Relaxed structures: CoAg2Cu

Films of CoAg2Cu with (11-20) faces were cut to different thicknesses. Each has the bulk's composition, and bare surfaces. The in-plane lattice was held at the bulk's, and all atoms relaxed.

CoAg2Cu (R3m), spin-polarized, relaxed in r2SCAN:
{"group": "R3m", "cell": {"a": 2.727, "c": 26.939}, "sites": [["Ag", "3a", 0, 0, 0.2552], ["Ag", "3a", 0, 0, 0.4953], ["Co", "3a", 0, 0, 0.7446], ["Cu", "3a", 0, 0, 0.0049]]}

CoAg2Cu (R3m), spin-polarized, relaxed in PBEsol:
{"group": "R3m", "cell": {"a": 2.706, "c": 26.384}, "sites": [["Ag", "3a", 0, 0, 0.255], ["Ag", "3a", 0, 0, 0.495], ["Co", "3a", 0, 0, 0.7447], ["Cu", "3a", 0, 0, 0.0054]]}

The (11-20) surface of CoAg2Cu (R3m), 4.1 Å film, spin-polarized, relaxed in r2SCAN:
12
Lattice="9.1147 0.0219 0 -0.827 4.6503 0 0 0 15.707" pbc="T T F"
Ag 1.9 1.215 6.395
Ag 3.904 4.583 6.401
Cu 8.579 2.421 6.686
Co 6.337 3.454 6.809
Cu 9.047 0.133 7.854
Co 6.751 1.136 7.854
Ag 4.155 2.203 7.854
Ag 1.592 3.573 7.854
Co 6.337 3.454 8.898
Cu 8.579 2.421 9.022
Ag 1.9 1.215 9.312
Ag 3.904 4.583 9.306

The (11-20) surface of CoAg2Cu (R3m), 4.1 Å film, spin-polarized, relaxed in PBEsol:
12
Lattice="8.9323 0.0019 0 -0.8206 4.614 0 0 0 15.707" pbc="T T F"
Ag 1.879 1.187 6.407
Ag 3.817 4.569 6.423
Cu 8.389 2.35 6.682
Co 6.203 3.419 6.813
Cu 8.869 0.097 7.854
Co 6.601 1.129 7.854
Ag 4.066 2.208 7.854
Ag 1.548 3.522 7.854
Co 6.203 3.419 8.894
Cu 8.389 2.35 9.025
Ag 1.879 1.187 9.3
Ag 3.817 4.569 9.284

The (11-20) surface of CoAg2Cu (R3m), 5.4 Å film, spin-polarized, relaxed in r2SCAN:
16
Lattice="9.1147 0.0219 0 -0.827 4.6503 0 0 0 17.0606" pbc="T T F"
Ag 1.869 1.223 6.365
Ag 3.93 4.621 6.374
Cu 8.556 2.371 6.832
Co 6.352 3.483 6.927
Ag 4.175 2.245 7.725
Ag 1.582 3.581 7.734
Cu 9.06 0.092 7.786
Co 6.74 1.094 7.887
Co 6.327 3.42 9.174
Ag 1.995 1.256 9.327
Cu 8.646 2.417 9.274
Ag 3.762 4.57 9.336
Co 6.766 1.158 10.133
Cu 8.969 0.046 10.228
Ag 4.343 2.296 10.686
Ag 1.456 3.549 10.695

The (11-20) surface of CoAg2Cu (R3m), 5.4 Å film, spin-polarized, relaxed in PBEsol:
16
Lattice="8.9323 0.0019 0 -0.8206 4.614 0 0 0 17.0606" pbc="T T F"
Ag 1.851 1.222 6.359
Ag 3.834 4.47 6.385
Cu 8.385 2.406 6.802
Co 6.21 3.432 7.129
Ag 4.094 2.117 7.748
Ag 1.546 3.558 7.74
Cu 8.876 0.159 7.815
Co 6.584 1.102 7.751
Cu 8.466 2.466 9.246
Ag 1.956 1.251 9.321
Co 6.174 3.409 9.31
Ag 3.684 4.424 9.312
Co 6.62 1.125 9.932
Cu 8.795 0.099 10.259
Ag 4.244 2.163 10.675
Ag 1.44 3.529 10.701

The (11-20) surface of CoAg2Cu (R3m), 6.8 Å film, spin-polarized, relaxed in r2SCAN:
20
Lattice="9.1147 0.0219 0 -0.827 4.6503 0 0 0 18.4141" pbc="T T F"
Ag 1.842 1.195 6.325
Ag 3.962 4.643 6.326
Cu 8.536 2.343 6.819
Co 6.365 3.513 6.959
Ag 4.181 2.255 7.686
Ag 1.579 3.558 7.697
Cu 9.049 0.08 7.924
Co 6.731 1.141 8.006
Ag 1.977 1.227 9.207
Cu 8.633 2.413 9.207
Co 6.35 3.428 9.207
Ag 3.8 4.575 9.207
Co 6.731 1.141 10.408
Cu 9.049 0.08 10.49
Ag 4.181 2.255 10.728
Ag 1.579 3.558 10.717
Co 6.365 3.513 11.455
Cu 8.536 2.343 11.595
Ag 1.842 1.195 12.089
Ag 3.962 4.643 12.088

The (11-20) surface of CoAg2Cu (R3m), 6.8 Å film, spin-polarized, relaxed in PBEsol:
20
Lattice="8.9323 0.0019 0 -0.8206 4.614 0 0 0 18.4141" pbc="T T F"
Ag 1.825 1.176 6.336
Ag 3.897 4.581 6.362
Cu 8.358 2.308 6.805
Co 6.223 3.444 7.009
Ag 4.084 2.201 7.713
Ag 1.545 3.524 7.705
Cu 8.863 0.084 7.911
Co 6.597 1.13 8.004
Ag 1.923 1.212 9.207
Cu 8.425 2.411 9.207
Co 6.18 3.438 9.207
Ag 3.724 4.513 9.207
Co 6.597 1.13 10.411
Cu 8.863 0.084 10.503
Ag 4.084 2.201 10.701
Ag 1.545 3.524 10.71
Co 6.223 3.444 11.405
Cu 8.358 2.308 11.609
Ag 1.825 1.176 12.078
Ag 3.897 4.581 12.052

The (11-20) surface of CoAg2Cu (R3m), 8.1 Å film, spin-polarized, relaxed in r2SCAN:
24
Lattice="9.1147 0.0219 0 -0.827 4.6503 0 0 0 19.7676" pbc="T T F"
Ag 1.769 1.201 6.291
Ag 4.029 4.629 6.291
Cu 8.527 2.368 6.894
Co 6.337 3.502 7.062
Ag 4.146 2.215 7.619
Ag 1.6 3.585 7.639
Cu 9.046 0.076 7.934
Co 6.74 1.158 8.054
Ag 1.97 1.242 9.17
Ag 3.835 4.549 9.169
Cu 8.625 2.413 9.305
Co 6.361 3.453 9.32
Co 6.774 1.128 10.448
Cu 9.039 0.088 10.462
Ag 4.248 2.224 10.598
Ag 1.556 3.567 10.598
Co 6.326 3.483 11.714
Cu 8.633 2.401 11.834
Ag 2.014 1.26 12.128
Ag 3.732 4.54 12.148
Co 6.75 1.177 12.706
Cu 8.941 0.043 12.874
Ag 4.442 2.304 13.477
Ag 1.356 3.526 13.477

The (11-20) surface of CoAg2Cu (R3m), 8.1 Å film, spin-polarized, relaxed in PBEsol:
24
Lattice="8.9323 0.0019 0 -0.8206 4.614 0 0 0 19.7676" pbc="T T F"
Ag 1.752 1.179 6.306
Ag 3.926 4.542 6.338
Cu 8.342 2.358 6.864
Co 6.191 3.449 7.167
Ag 4.053 2.145 7.654
Ag 1.562 3.544 7.66
Cu 8.858 0.104 7.943
Co 6.59 1.153 8.022
Ag 1.935 1.219 9.184
Ag 3.77 4.473 9.174
Cu 8.445 2.4 9.273
Co 6.234 3.438 9.377
Co 6.645 1.131 10.39
Cu 8.855 0.093 10.494
Ag 4.181 2.166 10.594
Ag 1.525 3.526 10.584
Co 6.18 3.46 11.745
Cu 8.448 2.411 11.825
Ag 1.972 1.237 12.108
Ag 3.643 4.452 12.114
Co 6.601 1.142 12.601
Cu 8.753 0.051 12.904
Ag 4.337 2.235 13.43
Ag 1.341 3.486 13.461
